Crystal record: AuCu4Zn4 (I4/mmm)

The starting structure is a calculated one from the Alexandria database (agm003592898).

How was it computed?
The geometry is from r2SCAN (our DFT code, 500 eV cutoff) under symmetry constraints. Values from the hybrid HSE06 (our DFT code) and the machine-learned potential SevenNet-l3i5 follow a separate relaxation.

Computing times, on virtual CPUs of a shared AMD EPYC server
Method | k-points | One run
r2SCAN (our DFT code) | 9×9×9 | 85 s on 1 CPU
r2SCAN (VASP) | 9×9×9 | not given
v2-sregTM (VASP) | 9×9×9 | not given
r2SCAN+SOC (our DFT code) | 9×9×9 | 81 s on 2 CPUs
HSE06 (our DFT code) | 9×9×9 | 35 s on 16 CPUs
SevenNet-l3i5 | n/a | under 1 s on 1 CPU
One run is the wall time to compute the 9-atom cell from scratch, at fixed geometry with those k-points, plus any analysis of its bands, orbitals and charges, which differs between methods.

HSE06 tends to make a metal's bands too wide and its moments too large, so a GGA is often nearer to measurement. The density of states is a broadened average over interpolated bands, and can be 20% or more from the value at the Fermi level itself.

Where are the atoms?
The crystal is tetragonal (I4/mmm). Its primitive cell in extended XYZ format, in Å:
9
Lattice="-3.9744 3.9744 1.8688 3.9744 -3.9744 1.8688 3.9744 3.9744 -1.8688" pbc="T T T"
Cu 2.716 0 0
Cu 5.233 0 0
Cu 0 2.716 0
Cu 0 5.233 0
Zn 2.605 2.605 0
Zn 1.369 1.369 1.869
Zn 1.369 -1.369 1.869
Zn -1.369 1.369 1.869
Au 0 0 0

What is known of its stability?
At 0 K, SevenNet-l3i5 finds no imaginary vibration in a supercell of 72 atoms.

What does the calculation predict?
Property | Method and value
Formation energy (eV/atom) | r2SCAN gives −0.098, HSE06 gives −0.118, SevenNet-l3i5 gives −0.106
Volume per atom (Å³) | r2SCAN gives 13.12, HSE06 gives 13.66, SevenNet-l3i5 gives 13.65
Bulk modulus (GPa) | SevenNet-l3i5 gives 119
Density of states within 0.4 eV of E_F (states/eV per atom) | r2SCAN gives 0.26, HSE06 gives 0.22

It has no band gap in r2SCAN. It has none in HSE06 either.